Relaxed structures: Pb3O4

In Pb3O4, one Pb atom in 12 (3-fold site) was replaced by Mo or Te. All runs used one cell of 28 atoms, in which the atoms and the lattice relaxed.

Mo substituting for Pb (3-fold site) in Pb3O4 (P42/mbc), 1 in 12, relaxed in r2SCAN (VASP):
28
Lattice="0 0 6.8588 7.8531 -0.1349 0 -0.1765 10.2745 0" pbc="T T T"
O 2.444 0.864 0
O 7.555 1.993 0
Mo 1.477 2.393 0
Pb 5.431 2.977 0
O 0.641 6.669 0
Pb 2.802 7.061 0
Pb 6.91 8.346 0
O 4.541 9.341 0
O 1.934 3.33 1.402
Pb 7.54 5.218 1.719
O 2.332 8.453 1.749
O 4.939 1.698 1.788
O 6.262 7.06 1.756
Pb 3.634 10.116 1.786
O 2.745 0.837 3.429
Pb 6.646 1.822 3.429
Pb 3.584 3.146 3.429
O 5.905 3.872 3.429
O 0.813 6.207 3.429
Pb 4.769 7.029 3.429
Pb 0.73 8.448 3.429
O 4.875 9.338 3.429
O 4.939 1.698 5.071
Pb 7.54 5.218 5.139
O 6.262 7.06 5.103
O 2.332 8.453 5.11
Pb 3.634 10.116 5.072
O 1.934 3.33 5.457

Mo substituting for Pb (3-fold site) in Pb3O4 (P42/mbc), 1 in 12, relaxed in PBEsol (VASP):
28
Lattice="0 0 6.8666 7.7498 -0.1518 0 -0.1977 10.1944 0" pbc="T T T"
O 2.424 0.865 0
O 7.447 1.964 0
Mo 1.465 2.397 0
Pb 5.346 2.979 0
O 0.623 6.579 0
Pb 2.787 6.992 0
Pb 6.835 8.244 0
O 4.47 9.243 0
O 1.909 3.341 1.404
Pb 7.411 5.118 1.724
O 4.866 1.706 1.798
O 6.175 6.988 1.771
O 2.274 8.354 1.754
Pb 3.56 10.03 1.79
O 2.674 0.825 3.433
Pb 6.547 1.807 3.433
Pb 3.5 3.122 3.433
O 5.807 3.881 3.433
O 0.807 6.092 3.433
Pb 4.672 6.962 3.433
Pb 0.665 8.336 3.433
O 4.823 9.278 3.433
O 4.866 1.706 5.069
Pb 7.411 5.118 5.143
O 6.175 6.988 5.095
O 2.274 8.354 5.112
Pb 3.56 10.03 5.076
O 1.909 3.341 5.462

Te substituting for Pb (3-fold site) in Pb3O4 (P42/mbc), 1 in 12, relaxed in r2SCAN (VASP):
28
Lattice="-0.0991 0.0871 6.828 7.9287 -0.0638 -0.114 -0.074 9.7033 0.1262" pbc="T T T"
Pb 3 6.55 0.121
O 4.774 8.71 0.126
O 1.638 3.049 1.372
Pb 7.606 4.82 1.744
O 5.066 1.807 1.817
O 2.421 8.027 1.756
Pb 3.803 9.676 1.825
O 6.638 6.92 1.919
O 2.621 0.823 3.336
Pb 3.034 3.044 3.318
Pb 4.988 6.609 3.433
Pb 6.619 1.75 3.508
Pb 0.886 7.983 3.455
O 4.973 8.926 3.549
O 1.03 5.675 3.562
O 6.422 4.002 3.743
O 4.896 1.78 4.926
Pb 7.795 4.896 5.113
O 2.445 7.989 5.215
Pb 3.696 9.672 5.194
O 1.587 3.194 5.308
O 6.276 6.5 5.277
O 7.202 3.128 6.388
Te 0.997 2.093 6.746
Pb 4.826 3.131 6.717
O 2.907 1.243 6.767
O 0.704 6.115 6.811
Pb 6.955 8.03 6.8

Te substituting for Pb (3-fold site) in Pb3O4 (P42/mbc), 1 in 12, relaxed in PBEsol (VASP):
28
Lattice="-0.0883 0.0767 6.8486 7.7431 -0.0605 -0.1045 -0.0682 9.7167 0.1115" pbc="T T T"
Pb 3.022 6.568 0.128
O 4.7 8.737 0.127
O 1.547 3.031 1.412
Pb 7.419 4.829 1.732
O 2.35 8.033 1.735
O 4.927 1.84 1.847
Pb 3.718 9.69 1.832
O 6.562 6.991 1.939
Pb 2.99 3.019 3.341
O 2.516 0.789 3.363
Pb 4.869 6.655 3.432
Pb 6.486 1.768 3.529
O 1.049 5.643 3.543
Pb 0.843 7.953 3.456
O 4.928 8.973 3.549
O 6.253 4.019 3.723
O 4.742 1.816 4.928
Pb 7.629 4.891 5.114
O 2.481 7.914 5.188
Pb 3.625 9.671 5.2
O 1.558 3.195 5.34
O 6.12 6.501 5.298
O 6.969 3.152 6.401
O 2.831 1.222 6.803
Te 0.917 2.083 6.773
Pb 4.612 3.132 6.756
O 0.732 6.099 6.811
Pb 6.893 8.014 6.796
